Computed properties of Sr3PbF8 (Cmmm)

This crystal was derived from Ca3PbF8 (Cmmm; itself made from CaF2 by substitution) by replacing Ca by Sr.

We optimised the atoms and lattice with plane-wave PBE in Quantum ESPRESSO, keeping the symmetry. We then ran the hybrid HSE06@PBE (GPAW) and mBJ (VASP) on the result. For comparison we relaxed it with the machine-learned potential PET-MAD-S 1.6.

Computing times, on virtual CPUs of a shared server
Method | k-points | One run
PBE (Quantum ESPRESSO) | 4×4×6 | 3.1 min on 2 CPUs
mBJ (VASP) | 4×4×6 | not given
HSE06@PBE (GPAW) | 2×2×4 | not given
PET-MAD-S 1.6 | n/a | under 1 s on 1 CPU
One run is the wall time to compute the 12-atom cell from scratch, at fixed geometry with those k-points, plus any analysis of its bands, orbitals and charges, which differs between methods.

Spin-orbit coupling is left out of the properties listed below, though the crystal holds Pb.

{"space_group": "Cmmm (No. 65)", "abc_angstrom": [8.327, 11.784, 4.166], "angles": [90, 90, 90], "sites": [["F", "4i", 0, 0.3717, 0], ["F", "4i", 0, 0.1246, 0], ["F", "8q", 0.2466, 0.1265, 0.5], ["Sr", "4e", 0.25, 0.25, 0], ["Sr", "2d", 0, 0, 0.5], ["Pb", "2c", 0, 0.5, 0.5]]}

Sr has 8 F at 2.53 to 2.55 Å; Pb has 8 F at 2.57 to 2.58 Å.

At 0 K, PET-MAD-S 1.6 finds no imaginary vibration in a supercell of 24 atoms.

Property | Method and value
Band gap (eV) | PBE gives 5.21, HSE06@PBE gives 6.55, mBJ gives 6.95
Formation energy (eV/atom) | PBE gives −3.552, PET-MAD-S 1.6 gives −3.856
Volume per atom (Å³) | PBE gives 17.04, PET-MAD-S 1.6 gives 16.49
Bulk modulus (GPa) | PET-MAD-S 1.6 gives 74
Harmonic-mean electron mass (m_e) | PBE gives 0.983

In PBE the gap is indirect; the valence edge is mainly F p and Pb s.